Crystal record: Ga2BiCl (P-6m2)

This crystal was built from Ga2BiI (P-6m2; itself made from GaSe by substitution) by replacing I by Cl.

The geometry is from rev-vdW-DF2 (VASP, 450 eV cutoff) under symmetry constraints.

Computing times, on virtual CPUs of a shared server
Method | k-points | One run
rev-vdW-DF2 (VASP) | 13×13×2 | 3.3 min on 12 CPUs
One run is the wall time to compute the 8-atom cell from scratch, at fixed geometry with those k-points, plus any analysis of its bands, orbitals and charges, which differs between methods.

A machine-learned potential finds that this structure, once disturbed, distorts and gains at least 97 meV per atom. The density of states is a broadened average over interpolated bands, and can be 20% or more from the value at the Fermi level itself.

Hexagonal, P-6m2 (No. 187), with a = 3.716 Å, c = 19.632 Å
Ga 2g (0, 0, 0.0624), 2i (2/3, 1/3, 0.4059)
Cl 2h (1/3, 2/3, 0.3245)
Bi 2i (2/3, 1/3, 0.1566)

Method | Formation energy (eV/atom) | Volume per atom (Å³) | Density of states at E_F (states/eV per atom)
rev-vdW-DF2 | −0.259 | 29.35 | 0.28

It has no band gap in rev-vdW-DF2, and the states at the Fermi level are mainly Bi p and Ga p. Local-orbital optB88-vdW in the program SIESTA disagrees on the formation energy, giving −0.405 eV/atom.